CsKF2 (P4/mmm)

This crystal was built from CsRbF2 (P4/mmm; itself made from CsF by substitution) by replacing Rb by K.

Method
VASP relaxed the cell in PBE, with PBE PAW potentials (F, K_sv, Cs_sv), a 520 eV cutoff, Gaussian smearing of 0.02 eV. That geometry also served for G0W0@PBE (VASP). A copy was also relaxed with the machine-learned potential PET-MAD-S 1.6.

Computing times, on virtual CPUs of a shared server
Method | k-points | One run
PBE (VASP) | 7×7×5 | not given
r2SCAN+D3(BJ) (GPAW) | 7×7×5 | 2.4 min on 2 CPUs
HSE06@PBE (GPAW) | 4×4×3 | 50 s on 2 CPUs
G0W0@PBE (VASP) | 3×3×2 | not given
PET-MAD-S 1.6 | n/a | under 1 s on 1 CPU
One run is the wall time to compute the 4-atom cell from scratch, at fixed geometry with those k-points, plus any analysis of its bands, orbitals and charges, which differs between methods.

The G0W0@PBE gap is rough, as its k-mesh is coarse.

Structure
data_CsKF2
_symmetry_space_group_name_H-M 'P4/mmm'
_symmetry_Int_Tables_number 123
_cell_length_a 4.135
_cell_length_b 4.135
_cell_length_c 5.823
_cell_angle_alpha 90
_cell_angle_beta 90
_cell_angle_gamma 90
loop_
_atom_site_label
_atom_site_fract_x
_atom_site_fract_y
_atom_site_fract_z
F1 0 0 0.5
F2 0.5 0.5 0
K1 0.5 0.5 0.5
Cs1 0 0 0

Properties
Property | Method and value
Band gap (eV) | PBE gives 4.97, G0W0@PBE gives 8.05
Formation energy (eV/atom) | PBE gives −2.634, PET-MAD-S 1.6 gives −2.857
Volume per atom (Å³) | PBE gives 24.89, PET-MAD-S 1.6 gives 23.66
Bulk modulus (GPa) | PBE gives 24, PET-MAD-S 1.6 gives 25
Harmonic-mean electron mass (m_e) | PBE gives 0.493
Mean electronic permittivity | PBE gives 2.14

In PBE the gap is indirect; the valence edge is mainly F p; the conduction edge is mainly K s, Cs s and F s.

Stability
At 0 K, PBE finds it unstable, with imaginary vibration at the zone centre (down to 27i cm⁻¹), though local-orbital PBE+D3 in the program SIESTA finds no imaginary vibration at the zone centre.